Relaxed structures: Sn

The crystal structure of Sn was changed from P63/mmc to R-3, β-tin or Ia-3. The composition was held, and the atoms and the lattice relaxed within each structure's symmetry.

Sn (R-3), relaxed in r2SCAN (VASP):
{"group": "R-3", "cell": {"a": 11.382, "c": 6.735}, "sites": [["Sn", "6c", 0, 0, 0.2837], ["Sn", "18f", 0.039, 0.2673, 0.2314]]}
